Relaxed structures: GeO2

A uniaxial stress strained GeO2 along [100]. Positive strain is tensile. The atoms and the rest of the lattice relaxed, so that the only stress is the imposed one.

GeO2 (P41212), relaxed in r2SCAN+D3(BJ)-ATM (our DFT code):
{"group": "P4_12_12", "cell": {"a": 4.933, "c": 7.052}, "sites": [["Ge", "4a", 0.1704, 0.1704, 0], ["O", "8b", 0.1746, 0.7754, 0.46]]}

GeO2 (P41212), relaxed in HISS (our DFT code):
{"group": "P4_12_12", "cell": {"a": 5.107, "c": 7.212}, "sites": [["Ge", "4a", 0.1854, 0.1854, 0], ["O", "8b", 0.1408, 0.7687, 0.4464]]}

GeO2 (P41212), +0.75% uniaxial strain along [100], relaxed in r2SCAN (our DFT code):
{"group": "P2_12_12_1", "cell": {"a": 4.983, "b": 5.02, "c": 7.102}, "sites": [["Ge", "4a", 0.0754, 0.6762, 0.3745], ["O", "4a", 0.023, 0.3378, 0.3316], ["O", "4a", 0.0832, 0.2748, 0.9178]]}

GeO2 (P41212), +0.75% uniaxial strain along [100], relaxed in PBEsol (our DFT code):
{"group": "P2_12_12_1", "cell": {"a": 4.983, "b": 5.02, "c": 7.178}, "sites": [["Ge", "4a", 0.0739, 0.6777, 0.3746], ["O", "4a", 0.0232, 0.3366, 0.3323], ["O", "4a", 0.082, 0.2749, 0.9172]]}

GeO2 (P41212), +0.75% uniaxial strain along [100], relaxed in r2SCAN-L (VASP):
{"group": "P2_12_12_1", "cell": {"a": 4.911, "b": 4.948, "c": 7.103}, "sites": [["Ge", "4a", 0.0812, 0.6706, 0.3746], ["O", "4a", 0.0243, 0.3241, 0.3362], ["O", "4a", 0.069, 0.2773, 0.9134]]}

GeO2 (P41212), +0.75% uniaxial strain along [100], relaxed in HISS (our DFT code):
{"group": "P2_12_12_1", "cell": {"a": 5.106, "b": 5.146, "c": 7.206}, "sites": [["Ge", "4a", 0.0647, 0.6875, 0.3746], ["O", "4a", 0.0174, 0.3642, 0.3203], ["O", "4a", 0.1087, 0.2694, 0.9285]]}

GeO2 (P41212), +0.75% uniaxial strain along [100], relaxed in HSE06 (VASP):
{"group": "P2_12_12_1", "cell": {"a": 5.095, "b": 5.133, "c": 7.202}, "sites": [["Ge", "4a", 0.0663, 0.6851, 0.3746], ["O", "4a", 0.0191, 0.3574, 0.3237], ["O", "4a", 0.1032, 0.2702, 0.9253]]}

GeO2 (P41212), +1.5% uniaxial strain along [100], relaxed in r2SCAN (our DFT code):
{"group": "P2_12_12_1", "cell": {"a": 4.982, "b": 5.058, "c": 7.09}, "sites": [["Ge", "4a", 0.0756, 0.678, 0.3741], ["O", "4a", 0.0217, 0.3423, 0.331], ["O", "4a", 0.0827, 0.2757, 0.9177]]}

GeO2 (P41212), +1.5% uniaxial strain along [100], relaxed in PBEsol (our DFT code):
{"group": "P2_12_12_1", "cell": {"a": 4.983, "b": 5.058, "c": 7.166}, "sites": [["Ge", "4a", 0.0738, 0.6794, 0.3741], ["O", "4a", 0.0221, 0.3409, 0.3317], ["O", "4a", 0.0818, 0.2756, 0.9171]]}

GeO2 (P41212), +1.5% uniaxial strain along [100], relaxed in r2SCAN-L (VASP):
{"group": "P2_12_12_1", "cell": {"a": 4.917, "b": 4.984, "c": 7.096}, "sites": [["Ge", "4a", 0.0801, 0.6722, 0.3743], ["O", "4a", 0.0229, 0.3283, 0.3359], ["O", "4a", 0.0703, 0.2784, 0.9138]]}

GeO2 (P41212), +1.5% uniaxial strain along [100], relaxed in HISS (our DFT code):
{"group": "P2_12_12_1", "cell": {"a": 5.106, "b": 5.184, "c": 7.204}, "sites": [["Ge", "4a", 0.0644, 0.6896, 0.3742], ["O", "4a", 0.0168, 0.3689, 0.3189], ["O", "4a", 0.1089, 0.269, 0.9284]]}

GeO2 (P41212), +1.5% uniaxial strain along [100], relaxed in HSE06 (VASP):
{"group": "P2_12_12_1", "cell": {"a": 5.096, "b": 5.171, "c": 7.195}, "sites": [["Ge", "4a", 0.0661, 0.687, 0.3742], ["O", "4a", 0.0182, 0.362, 0.3227], ["O", "4a", 0.1033, 0.2703, 0.9252]]}

GeO2 (P41212), +2.25% uniaxial strain along [100], relaxed in r2SCAN (our DFT code):
{"group": "P2_12_12_1", "cell": {"a": 4.981, "b": 5.095, "c": 7.078}, "sites": [["Ge", "4a", 0.0756, 0.6798, 0.3736], ["O", "4a", 0.0205, 0.3468, 0.3303], ["O", "4a", 0.0823, 0.2764, 0.9176]]}

GeO2 (P41212), +2.25% uniaxial strain along [100], relaxed in PBEsol (our DFT code):
{"group": "P2_12_12_1", "cell": {"a": 4.982, "b": 5.095, "c": 7.155}, "sites": [["Ge", "4a", 0.0738, 0.6811, 0.3737], ["O", "4a", 0.021, 0.3453, 0.3311], ["O", "4a", 0.0816, 0.2762, 0.917]]}

GeO2 (P41212), +2.25% uniaxial strain along [100], relaxed in r2SCAN+D3(BJ)-ATM (our DFT code):
{"group": "P2_12_12_1", "cell": {"a": 4.933, "b": 5.044, "c": 7.012}, "sites": [["Ge", "4a", 0.0797, 0.6754, 0.3736], ["O", "4a", 0.0218, 0.3385, 0.3337], ["O", "4a", 0.0744, 0.2783, 0.9148]]}

GeO2 (P41212), +2.25% uniaxial strain along [100], relaxed in HISS (our DFT code):
{"group": "P2_12_12_1", "cell": {"a": 5.105, "b": 5.222, "c": 7.198}, "sites": [["Ge", "4a", 0.0645, 0.6917, 0.3738], ["O", "4a", 0.0156, 0.3738, 0.3176], ["O", "4a", 0.1085, 0.2693, 0.9281]]}

GeO2 (P41212), +2.25% uniaxial strain along [100], relaxed in HSE06 (VASP):
{"group": "P2_12_12_1", "cell": {"a": 5.096, "b": 5.209, "c": 7.188}, "sites": [["Ge", "4a", 0.066, 0.689, 0.3738], ["O", "4a", 0.0175, 0.3667, 0.3216], ["O", "4a", 0.1032, 0.2705, 0.925]]}

GeO2 (P41212), +2.25% uniaxial strain along [100], other dimensions held, relaxed in r2SCAN (our DFT code):
{"group": "P2_12_12_1", "cell": {"a": 4.983, "b": 5.095, "c": 7.114}, "sites": [["Ge", "4a", 0.0748, 0.6805, 0.3736], ["O", "4a", 0.0203, 0.3477, 0.3295], ["O", "4a", 0.0835, 0.2758, 0.9184]]}

GeO2 (P41212), +2.25% uniaxial strain along [100], other dimensions held, relaxed in PBEsol (our DFT code):
{"group": "P2_12_12_1", "cell": {"a": 4.983, "b": 5.095, "c": 7.19}, "sites": [["Ge", "4a", 0.073, 0.6817, 0.3737], ["O", "4a", 0.0209, 0.3461, 0.3303], ["O", "4a", 0.0826, 0.2755, 0.9177]]}

GeO2 (P41212), +2.25% uniaxial strain along [100], other dimensions held, relaxed in r2SCAN-L (VASP):
{"group": "P2_12_12_1", "cell": {"a": 4.911, "b": 5.021, "c": 7.12}, "sites": [["Ge", "4a", 0.0794, 0.6733, 0.3738], ["O", "4a", 0.0218, 0.3322, 0.3347], ["O", "4a", 0.0706, 0.2786, 0.9146]]}

GeO2 (P41212), +2.25% uniaxial strain along [100], other dimensions held, relaxed in HISS (our DFT code):
{"group": "P2_12_12_1", "cell": {"a": 5.107, "b": 5.222, "c": 7.212}, "sites": [["Ge", "4a", 0.0641, 0.6918, 0.3738], ["O", "4a", 0.0166, 0.3741, 0.3171], ["O", "4a", 0.1093, 0.2681, 0.9285]]}

GeO2 (P41212), +2.25% uniaxial strain along [100], other dimensions held, relaxed in HSE06 (VASP):
{"group": "P2_12_12_1", "cell": {"a": 5.095, "b": 5.209, "c": 7.221}, "sites": [["Ge", "4a", 0.0654, 0.6896, 0.3738], ["O", "4a", 0.0176, 0.3675, 0.3207], ["O", "4a", 0.1041, 0.2697, 0.9258]]}
